Crystal record: Mg3ZnSeTe3 (Cm)

Mg3ZnSeTe3 was built from Cd3ZnSeTe3 (Cm; itself made from CdTe by substitution) by replacing Cd by Mg.

The geometry is from PBEsol (our DFT code, 420 eV cutoff) under symmetry constraints. Values from the hybrid HSE06 (our DFT code) and the machine-learned potential MACE-MPA-0 follow a separate relaxation.

Computing times, on virtual CPUs of a shared Intel Xeon server
Method | k-points | One run
PBEsol (our DFT code) | 6×6×3 | 4 min on 1 CPU
r2SCAN (our DFT code) | 6×6×3 | 2.9 min on 1 CPU
HSEsol (VASP) | 3×3×2 | not given
HSE06 (our DFT code) | 4×4×2 | 3.2 min on 2 CPUs
MACE-MPA-0 | n/a | under 1 s on 1 CPU
One run is the wall time to compute the 8-atom cell from scratch, at fixed geometry with those k-points, plus any analysis of its bands, orbitals and charges, which differs between methods. Semilocal runs correct the energies, forces and stresses of HSE06 (our DFT code) for a coarse k-mesh, and a single run's time leaves them out.

Spin-orbit coupling is left out of the properties listed below, though the crystal holds Te. The HSE06 k-mesh is coarse, which can put its gap about 0.1 eV off.

The crystal is monoclinic (Cm). Its primitive cell in JSON:
{"lattice_angstrom": [[7.3071, -2.1962, 0.026], [7.3071, 2.1962, 0.026], [-1.3018, 0.0, 7.5053]], "species": ["Zn", "Se", "Mg", "Mg", "Mg", "Te", "Te", "Te"], "fractional": [[0.9966, 0.9966, 0.0128], [0.9401, 0.9401, 0.3036], [0.4943, 0.4943, 0.4804], [0.7611, 0.7611, 0.2476], [0.2492, 0.2492, 0.7556], [0.1798, 0.1798, 0.0679], [0.6866, 0.6866, 0.5562], [0.4422, 0.4422, 0.8259]]}

Zn has 1 Se at 2.49 and 3 Te at 2.64 to 2.67 Å.

At 0 K, PBEsol finds no imaginary vibration at the zone centre.

Property | PBEsol | HSE06 | MACE-MPA-0
Band gap (eV) | 1.55 | 2.50 | n/a
Formation energy (eV/atom) | −0.782 | −0.998 | −0.861
Volume per atom (Å³) | 30.13 | 30.67 | 31.45
Mean static permittivity | 8.8 | n/a | n/a
Bulk modulus (GPa) | 41 | n/a | 40
Harmonic-mean electron mass (m_e) | 0.151 | 0.177 | n/a

In PBEsol the gap is direct; the valence edge is mainly Te p.